Relaxed structures: Li2IrOsO6

Biaxial strain was applied to Li2IrOsO6 in the (0001) plane. Positive strain is tensile. Indices refer to the conventional cell of the ordered crystal (R-3). The atoms and the rest of the lattice relaxed, so that the only stress is the imposed one.

Li2IrOsO6 (R-3), -1% biaxial strain in the (0001) plane, relaxed in PBE (VASP):
{"group": "R-3", "cell": {"a": 5.077, "c": 13.394}, "sites": [["Ir", "3b", 0, 0, 0.5], ["Li", "6c", 0, 0, 0.2184], ["O", "18f", 0.0108, 0.3696, 0.7502], ["Os", "3a", 0, 0, 0]]}

Li2IrOsO6 (R-3), -2% biaxial strain in the (0001) plane, relaxed in PBE (VASP):
{"group": "R-3", "cell": {"a": 5.025, "c": 13.537}, "sites": [["Ir", "3b", 0, 0, 0.5], ["Li", "6c", 0, 0, 0.2141], ["O", "18f", 0.0106, 0.3676, 0.7501], ["Os", "3a", 0, 0, 0]]}

Li2IrOsO6 (R-3), -3% biaxial strain in the (0001) plane, relaxed in PBE (VASP):
{"group": "R-3", "cell": {"a": 4.974, "c": 13.677}, "sites": [["Ir", "3b", 0, 0, 0.5], ["Li", "6c", 0, 0, 0.2102], ["O", "18f", 0.0103, 0.645, 0.7499], ["Os", "3a", 0, 0, 0]]}

Li2IrOsO6 (R-3), -3% biaxial strain in the (0001) plane, other dimensions held, relaxed in PBE (VASP):
{"group": "R-3", "cell": {"a": 4.974, "c": 13.253}, "sites": [["Ir", "3b", 0, 0, 0.5], ["Li", "6c", 0, 0, 0.2105], ["O", "18f", 0.0103, 0.6488, 0.7502], ["Os", "3a", 0, 0, 0]]}
